Relaxed structures: Pd9Au2Ag

One point defect at a time was put into Pd9Au2Ag: Pd vacancy (site 4 of 4); Au vacancy; N interstitial. The perfect cell has 24 atoms. Its lattice was held, and the atoms relaxed.

Pd9Au2Ag (P4/mmm), relaxed in r2SCAN+D3(BJ)-ATM:
{"group": "P4/mmm", "cell": {"a": 3.946, "c": 11.842}, "sites": [["Ag", "1c", 0.5, 0.5, 0], ["Au", "2h", 0.5, 0.5, 0.3329], ["Pd", "1a", 0, 0, 0], ["Pd", "2e", 0, 0.5, 0.5], ["Pd", "2g", 0, 0, 0.3326], ["Pd", "4i", 0, 0.5, 0.1658]]}

A neutral Pd vacancy (site 4 of 4) in Pd9Au2Ag (P4/mmm), 24-atom cell, relaxed in r2SCAN:
23
Lattice="-3.9583 3.9583 0 -3.9583 -3.9583 0 3.9583 0 11.8757" pbc="T T T"
Pd -3.958 0.039 0.04
Pd -3.958 3.919 0.04
Ag -5.862 -1.979 0.065
Ag -2.054 -1.979 0.065
Pd -5.937 0 1.971
Pd -1.979 0 1.971
Pd -3.958 1.979 1.972
Au -2.032 -1.979 3.897
Pd -3.958 0.016 3.905
Pd 0 -0.016 3.905
Au -1.926 1.979 3.897
Pd -3.958 -1.979 5.907
Pd -5.937 0 5.905
Pd -1.979 0 5.905
Pd -3.958 1.979 5.925
Au -1.981 -1.979 7.921
Pd -3.958 0 7.925
Pd 0 0 7.925
Au -1.977 1.979 7.921
Pd 0 -1.979 9.929
Pd -1.979 0 9.938
Pd 1.979 0 9.938
Pd 0 1.979 9.92

A neutral Pd vacancy (site 4 of 4) in Pd9Au2Ag (P4/mmm), 24-atom cell, relaxed in PBEsol:
23
Lattice="-3.9244 3.9244 0 -3.9244 -3.9244 0 3.9244 0 11.7584" pbc="T T T"
Pd -3.924 0.035 0.036
Pd -3.924 3.89 0.036
Ag -5.817 -1.962 0.062
Ag -2.032 -1.962 0.062
Pd -5.887 0 1.951
Pd -1.962 0 1.951
Pd -3.924 1.962 1.951
Au -2.014 -1.962 3.858
Pd -3.924 0.015 3.871
Pd 0 -0.015 3.871
Au -1.911 1.962 3.858
Pd -5.887 0 5.849
Pd -1.962 0 5.849
Pd -3.924 -1.962 5.851
Pd -3.924 1.962 5.866
Au -1.964 -1.962 7.844
Pd -3.924 0 7.846
Pd 0 0 7.846
Au -1.961 1.962 7.844
Pd 0 -1.962 9.83
Pd -1.962 0 9.838
Pd 1.962 0 9.838
Pd 0 1.962 9.824

A neutral Pd vacancy (site 4 of 4) in Pd9Au2Ag (P4/mmm), 24-atom cell, relaxed in r2SCAN+D3(BJ)-ATM:
23
Lattice="-3.9464 3.9464 0 -3.9464 -3.9464 0 3.9464 0 11.8418" pbc="T T T"
Pd -3.946 0.037 0.041
Pd -3.946 3.91 0.041
Ag -5.844 -1.973 0.066
Ag -2.048 -1.973 0.066
Pd -5.92 0 1.965
Pd -1.973 0 1.965
Pd -3.946 1.973 1.965
Au -2.027 -1.973 3.884
Pd -3.946 0.014 3.893
Pd 0 -0.014 3.893
Au -1.919 1.973 3.884
Pd -3.946 -1.973 5.891
Pd -5.92 0 5.888
Pd -1.973 0 5.888
Pd -3.946 1.973 5.907
Au -1.975 -1.973 7.899
Pd -3.946 0 7.903
Pd 0 0 7.903
Au -1.972 1.973 7.899
Pd 0 -1.973 9.901
Pd -1.973 0 9.911
Pd 1.973 0 9.911
Pd 0 1.973 9.894

A neutral Au vacancy in Pd9Au2Ag (P4/mmm), 24-atom cell, relaxed in r2SCAN:
{"group": "I4mm", "cell": {"a": 5.598, "c": 23.751}, "sites": [["Ag", "2a", 0, 0, 0.0009], ["Ag", "2a", 0, 0, 0.5021], ["Au", "2a", 0, 0, 0.3322], ["Au", "2a", 0, 0, 0.6664], ["Au", "2a", 0, 0, 0.8319], ["Pd", "4b", 0, 0.5, 0.0019], ["Pd", "4b", 0, 0.5, 0.1664], ["Pd", "4b", 0, 0.5, 0.3317], ["Pd", "8c", 0.2453, 0.2453, 0.086], ["Pd", "8c", 0.2458, 0.2458, 0.247], ["Pd", "8c", 0.2498, 0.2498, 0.417]]}

A neutral Au vacancy in Pd9Au2Ag (P4/mmm), 24-atom cell, relaxed in PBEsol:
{"group": "I4mm", "cell": {"a": 5.55, "c": 23.517}, "sites": [["Ag", "2a", 0, 0, 0.0009], ["Ag", "2a", 0, 0, 0.502], ["Au", "2a", 0, 0, 0.3323], ["Au", "2a", 0, 0, 0.6664], ["Au", "2a", 0, 0, 0.8319], ["Pd", "4b", 0, 0.5, 0.0017], ["Pd", "4b", 0, 0.5, 0.1664], ["Pd", "4b", 0, 0.5, 0.3318], ["Pd", "8c", 0.2454, 0.2454, 0.0859], ["Pd", "8c", 0.2459, 0.2459, 0.2471], ["Pd", "8c", 0.2498, 0.2498, 0.417]]}

A neutral Au vacancy in Pd9Au2Ag (P4/mmm), 24-atom cell, relaxed in r2SCAN+D3(BJ)-ATM:
{"group": "I4mm", "cell": {"a": 5.581, "c": 23.684}, "sites": [["Ag", "2a", 0, 0, 0.0009], ["Ag", "2a", 0, 0, 0.5022], ["Au", "2a", 0, 0, 0.3323], ["Au", "2a", 0, 0, 0.6664], ["Au", "2a", 0, 0, 0.8319], ["Pd", "4b", 0, 0.5, 0.0019], ["Pd", "4b", 0, 0.5, 0.1664], ["Pd", "4b", 0, 0.5, 0.3317], ["Pd", "8c", 0.2451, 0.2451, 0.0861], ["Pd", "8c", 0.2456, 0.2456, 0.2469], ["Pd", "8c", 0.2498, 0.2498, 0.417]]}

A neutral N interstitial in Pd9Au2Ag (P4/mmm), 24-atom cell, relaxed in r2SCAN:
{"group": "I4mm", "cell": {"a": 5.598, "c": 23.751}, "sites": [["Ag", "2a", 0, 0, 0.0052], ["Ag", "2a", 0, 0, 0.5107], ["Au", "2a", 0, 0, 0.171], ["Au", "2a", 0, 0, 0.3287], ["Au", "2a", 0, 0, 0.6686], ["Au", "2a", 0, 0, 0.836], ["N", "2a", 0, 0, 0.4165], ["Pd", "4b", 0, 0.5, 0.0064], ["Pd", "4b", 0, 0.5, 0.1696], ["Pd", "4b", 0, 0.5, 0.3343], ["Pd", "8c", 0.2453, 0.2453, 0.9211], ["Pd", "8c", 0.2467, 0.2467, 0.7513], ["Pd", "8c", 0.2471, 0.2471, 0.0883]]}

A neutral N interstitial in Pd9Au2Ag (P4/mmm), 24-atom cell, relaxed in PBEsol:
{"group": "I4mm", "cell": {"a": 5.55, "c": 23.517}, "sites": [["Ag", "2a", 0, 0, 0.0051], ["Ag", "2a", 0, 0, 0.5103], ["Au", "2a", 0, 0, 0.1709], ["Au", "2a", 0, 0, 0.3292], ["Au", "2a", 0, 0, 0.6686], ["Au", "2a", 0, 0, 0.8359], ["N", "2a", 0, 0, 0.4172], ["Pd", "4b", 0, 0.5, 0.0063], ["Pd", "4b", 0, 0.5, 0.1696], ["Pd", "4b", 0, 0.5, 0.3344], ["Pd", "8c", 0.2452, 0.2452, 0.921], ["Pd", "8c", 0.2468, 0.2468, 0.7514], ["Pd", "8c", 0.2473, 0.2473, 0.0882]]}

A neutral N interstitial in Pd9Au2Ag (P4/mmm), 24-atom cell, relaxed in r2SCAN+D3(BJ)-ATM:
{"group": "I4mm", "cell": {"a": 5.581, "c": 23.684}, "sites": [["Ag", "2a", 0, 0, 0.0053], ["Ag", "2a", 0, 0, 0.5107], ["Au", "2a", 0, 0, 0.1709], ["Au", "2a", 0, 0, 0.3288], ["Au", "2a", 0, 0, 0.6686], ["Au", "2a", 0, 0, 0.836], ["N", "2a", 0, 0, 0.4166], ["Pd", "4b", 0, 0.5, 0.0063], ["Pd", "4b", 0, 0.5, 0.1696], ["Pd", "4b", 0, 0.5, 0.3344], ["Pd", "8c", 0.245, 0.245, 0.9211], ["Pd", "8c", 0.2467, 0.2467, 0.7513], ["Pd", "8c", 0.2472, 0.2472, 0.0882]]}
